Relaxed structures: Si2N2O

In Si2N2O, every N atom was replaced by P or As. Each began in the structure of Si2N2O, and the atoms and the lattice relaxed within its symmetry.

Si2P2O (Cmc21), relaxed in PBEsol (VASP):
{"group": "Cmc2_1", "cell": {"a": 10.035, "b": 6.185, "c": 5.802}, "sites": [["O", "4a", 0, 0.2531, 0.3169], ["P", "8b", 0.1584, 0.182, 0.853], ["Si", "8b", 0.1515, 0.1669, 0.2422]]}

Si2As2O (Cmc21), relaxed in PBEsol (VASP):
{"group": "Cmc2_1", "cell": {"a": 10.398, "b": 6.313, "c": 6.018}, "sites": [["As", "8b", 0.1523, 0.1988, 0.8496], ["O", "4a", 0, 0.249, 0.3186], ["Si", "8b", 0.1466, 0.1646, 0.2448]]}
